LaScGe2O7 (C2)

The starting structure is a calculated one from the Alexandria database (agm002366579).

Method
The geometry is from HSE06 (our DFT code, 420 eV cutoff) under symmetry constraints. Single-point runs followed with G0W0@r2SCAN (VASP). Values from r2SCAN (our DFT code) follow a separate relaxation.

Computing times, on virtual CPUs of a shared AMD EPYC server
Method | k-points | One run
HSE06 (our DFT code) | 4×4×5 | 81 s on 2 CPUs
r2SCAN (our DFT code) | 5×5×6 | 86 s on 1 CPU
SCAN (VASP) | 5×5×6 | not given
r2SCAN50 (VASP) | 3×3×3 | not given
G0W0@r2SCAN (VASP) | 3×3×3 | not given
evGW0@r2SCAN (VASP) | 2×2×3 | not given
HSE06+BSE (VASP) | 4×4×5 | not given
One run is the wall time to compute the 11-atom cell from scratch, at fixed geometry with those k-points, plus any analysis of its bands, orbitals and charges, which differs between methods. Semilocal runs correct the energies, forces and stresses of HSE06 (our DFT code) for a coarse k-mesh, and a single run's time leaves them out. The time of a method with +BSE in its name includes its semilocal bands and screening, but not the run whose gap it borrows.

The G0W0@r2SCAN gap is rough, as its basis and k-mesh aren't fully converged.

Structure
{"space_group": "C2 (No. 5)", "abc_angstrom": [7.055, 8.955, 4.866], "angles": [90, 100.44, 90], "sites": [["O", "2b", 0, 0.2134, 0.5], ["O", "4c", 0.1139, 0.7876, 0.2685], ["O", "4c", 0.1974, 0.4471, 0.2271], ["O", "4c", 0.2729, 0.1342, 0.209], ["Sc", "2a", 0, 0.6003, 0], ["Ge", "4c", 0.2224, 0.2819, 0.4196], ["La", "2a", 0, 0.9999, 0]]}

Properties
Property | HSE06 | G0W0@r2SCAN | r2SCAN
Band gap (eV) | 5.83 | 6.34 | 4.66
Formation energy (eV/atom) | −2.677 | n/a | −2.783
Volume per atom (Å³) | 13.74 | n/a | 13.72
Harmonic-mean electron mass (m_e) | n/a | n/a | 0.498

The self-consistent evGW0@r2SCAN in the program VASP gives a band gap of 6.61 eV. r2SCAN50 typically makes a semiconductor's gap 2.2 eV too wide. The hybrid r2SCAN50 in the program VASP disagrees on the band gap, giving 9.20 eV. TASK in the program GPAW has no result, as it didn't converge within the allowed steps. Excitons were added by the Bethe-Salpeter equation (HSE06+BSE, in VASP), on PBEsol bands moved rigidly to the gap of HSE06. The equation's k-mesh and limited bands can put its refractive index 5% off, or 10% near the absorption edge. HSE06's gap is often 1 to 3 eV too narrow in a wide-gap crystal, and about 1 eV in a thin film, which puts the excitons too low by as much, and an index up to 15% too high. In HSE06+BSE, the mean refractive index at 589 nm is 1.96.

Stability
At 0 K, HSE06 finds no imaginary vibration at the zone centre.